BaMnFeP2O8 (R3)

BaMnFeP2O8 was derived from BaFe2P2O8 (R-3) by replacing 50% of the Fe by Ni in an ordered pattern, then replacing Ni by Mn.

Method
Structure relaxed by r2SCAN in the program VASP. Relaxed separately: PBEsol (VASP) and the machine-learned potential CHGNet 0.3.0.

Computing times, on virtual CPUs of a shared AMD EPYC server
Method | k-points | One run
r2SCAN (VASP) | 8×8×8 | not given
PBEsol (VASP) | 8×8×8 | not given
CHGNet 0.3.0 | n/a | under 1 s on 1 CPU
PBEsol+DMFT (w2dynamics) | 8×8×8 | 25 min on 8 CPUs
One run is the wall time to compute the 13-atom cell from scratch, at fixed geometry with those k-points, plus any analysis of its bands, orbitals and charges, which differs between methods. DMFT's k-points and times are for primitive cells, which can have fewer atoms, and one run covers its bands and all the iterations of its loop.

r2SCAN often misses the gap of magnetic compounds like this one. The formation energy's elemental references include antiferromagnetic fcc Mn and orthorhombic P. Bulk BaMnFeP2O8 was computed with parallel spins. At its relaxed geometry under PBEsol, one antiparallel start ends about 50 meV per magnetic atom lower, so the moment, gap and stability given are not the ground state's.

Structure
{"space_group": "R3 (No. 146, hexagonal axes)", "abc_angstrom": [4.928, 4.928, 23.107], "angles": [90, 90, 120], "sites": [["O", "3a", 0, 0, 0.3581], ["O", "3a", 0, 0, 0.6419], ["O", "9b", 0.0247, 0.3814, 0.2207], ["O", "9b", 0.3252, 0.3648, 0.1126], ["P", "3a", 0, 0, 0.4234], ["P", "3a", 0, 0, 0.5765], ["Mn", "3a", 0, 0, 0.172], ["Fe", "3a", 0, 0, 0.8285], ["Ba", "3a", 0, 0, 0.9999]]}

Properties
Property | r2SCAN | PBEsol | CHGNet 0.3.0
Formation energy (eV/atom) | −2.524 | −2.230 | n/a
Spin moment per atom (μB) | 0.69 | 0.69 | n/a
Volume per atom (Å³) | 12.46 | 12.28 | 13.14
Bulk modulus (GPa) | n/a | n/a | 45

It has no band gap in r2SCAN, and the states at the Fermi level are mainly Fe d. In Quantum ESPRESSO, PBEsol converged to another spin state. Dynamical mean-field theory (PBEsol+DMFT in w2dynamics; U = 7.2 eV and J = 0.82 eV on Fe d; U = 6.8 eV and J = 0.76 eV on Mn d; a static U of 8 eV on O p and 2 eV on P p) describes the paramagnet at 600 K. Such results depend on U and J, and a gap is typically 0.6 eV off. The paramagnet is an insulator, whose states are 94% Mn and Fe d just below the gap and 89% just above. It has a gap of about 5.0 eV and unscreened d moments of up to 4.8 μB.

Stability
At 0 K, CHGNet 0.3.0 finds no imaginary vibration in a supercell of 52 atoms.